Monoclinic C26H16Te2 from first principles

This crystal was built from C26H16S2 (P2/c) by replacing S by Te.

Our DFT code relaxed the cell in r2SCAN+D3(BJ), with our DFT code's soft PAW datasets, plane waves to 500 eV, Gaussian smearing of 0.02 eV. That geometry also served for the hybrid HSE06+D3(BJ) (our DFT code).

Computing times, on virtual CPUs of a shared AMD EPYC server
Method | k-points | One run
r2SCAN+D3(BJ) (our DFT code) | 1×4×3 | 64 s on 4 CPUs
r2SCAN+D3(BJ) (VASP) | 1×4×3 | not given
r2SCAN+D4 (our DFT code) | 1×4×3 | 54 s on 8 CPUs
RS-DDH (VASP) | 1×2×2 | not given
HSE06+D3(BJ) (our DFT code) | 1×3×2 | 2.4 min on 4 CPUs
One run is the wall time to compute the 88-atom cell from scratch, at fixed geometry with those k-points, plus any analysis of its bands, orbitals and charges, which differs between methods. One run of RS-DDH (VASP) leaves out the run for its permittivity. Semilocal runs correct the energies, forces and stresses of HSE06+D3(BJ) (our DFT code) for a coarse k-mesh, and a single run's time leaves them out.

Spin-orbit coupling is left out of the properties listed below, though the crystal holds Te. The formation energy's elemental references include diamond-cubic C. The HSE06+D3(BJ) k-mesh is coarse, which can put its gap about 0.05 eV off.

data_C26H16Te2
_symmetry_space_group_name_H-M 'P2/c'
_symmetry_Int_Tables_number 13
_cell_length_a 18.309
_cell_length_b 6.336
_cell_length_c 8.837
_cell_angle_alpha 90
_cell_angle_beta 101.94
_cell_angle_gamma 90
loop_
_atom_site_label
_atom_site_fract_x
_atom_site_fract_y
_atom_site_fract_z
H1 0.4406 0.4707 0.0302
H2 0.4966 0.1996 0.5998
H3 0.4308 0.0997 0.2646
H4 0.2973 0.1342 0.2617
H5 0.0884 0.4649 0.0306
H6 0.0026 0.183 0.9166
H7 0.1816 0.1465 0.2765
H8 0.0639 0.33 0.2954
C1 0.6668 0.68 0.0313
C2 0.5908 0.6611 0.0283
C3 0.5558 0.1874 0.6017
C4 0.4035 0.0176 0.8229
C5 0.3281 0.0022 0.3214
C6 0.2912 0.149 0.8939
C7 0.2117 0.1487 0.8932
C8 0.184 0.6778 0.4645
C9 0.1089 0.6653 0.4717
C10 0.0605 0.1763 0.9071
C11 0.086 0.001 0.8351
C12 0.1616 0.0104 0.3301
C13 0.0369 0.1767 0.2798
Te1 0.2675 0.5358 0.0587

Band gap (eV): r2SCAN+D3(BJ) gives 2.26, HSE06+D3(BJ) gives 2.83
Formation energy (eV/atom): r2SCAN+D3(BJ) gives 0.041
Volume per atom (Å³): r2SCAN+D3(BJ) gives 11.40

In r2SCAN+D3(BJ) the gap is indirect; the valence edge is mainly Te p and C p; the conduction edge is mainly C p. The hybrid RS-DDH in the program VASP disagrees on the band gap, giving 3.66 eV. The machine-learned potential SevenNet-0+D3(BJ) has no result, as it relaxes the crystal to another structure.

At 0 K, rVV10 in our DFT code finds no imaginary vibration at the zone centre. In r2SCAN+D3(BJ) it is unstable against its elements.